Orthorhombic Ru3Ga2B2 from first principles

This crystal was derived from Ru3Al2B2 (Cmmm) by replacing Al by Ga.

r2SCAN: meta-GGA DFT (our DFT code), gave the structure
HSE06: hybrid DFT (our DFT code), relaxed for itself
PBEsol: plane-wave DFT (our DFT code), relaxed for itself
PET-MAD-S 1.6: machine-learned potential, relaxed for itself

Computing times, on virtual CPUs of a shared AMD EPYC server
Method | k-points | One run
r2SCAN (our DFT code) | 13×12×12 | 1.9 min on 1 CPU
PBEsol (our DFT code) | 13×12×12 | 72 s on 1 CPU
r2SCAN+SOC (our DFT code) | 13×12×12 | 86 s on 4 CPUs
TM (VASP) | 13×12×12 | not given
HSE06 (our DFT code) | 11×10×10 | 37 s on 12 CPUs
PET-MAD-S 1.6 | n/a | under 1 s on 1 CPU
One run is the wall time to compute the 7-atom cell from scratch, at fixed geometry with those k-points, plus any analysis of its bands, orbitals and charges, which differs between methods.

HSE06 tends to make a metal's bands too wide and its moments too large, so a GGA is often nearer to measurement. The density of states is a broadened average over interpolated bands, and can be 20% or more from the value at the Fermi level itself.

data_Ru3Ga2B2
_symmetry_space_group_name_H-M 'Cmmm'
_symmetry_Int_Tables_number 65
_cell_length_a 3.041
_cell_length_b 17.851
_cell_length_c 2.915
_cell_angle_alpha 90
_cell_angle_beta 90
_cell_angle_gamma 90
loop_
_atom_site_label
_atom_site_fract_x
_atom_site_fract_y
_atom_site_fract_z
B1 0 0.2769 0.5
Ga1 0 0.4199 0.5
Ru1 0 0 0
Ru2 0 0.176 0

Property | r2SCAN | HSE06 | PBEsol | PET-MAD-S 1.6
Formation energy (eV/atom) | −0.245 | −0.356 | −0.252 | −0.263
Volume per atom (Å³) | 11.30 | 11.20 | 11.21 | 11.32
Bulk modulus (GPa) | 244 | 256 | 246 | n/a
Density of states at E_F (states/eV per atom) | 0.41 | 0.25 | 0.45 | n/a
Shear modulus (GPa) | 61 | 74 | 62 | n/a
Debye temperature from elasticity (K) | 375 | 412 | 377 | n/a
Highest phonon at Γ (cm⁻¹) | n/a | 816 | 812 | 825

It has no band gap in r2SCAN, and the states at the Fermi level are mainly Ru d. It has none in HSE06 either.

At 0 K, PBEsol finds no imaginary vibration at the zone centre, though PET-MAD-S 1.6 finds it unstable, with imaginary vibration at the zone centre (down to 50i cm⁻¹).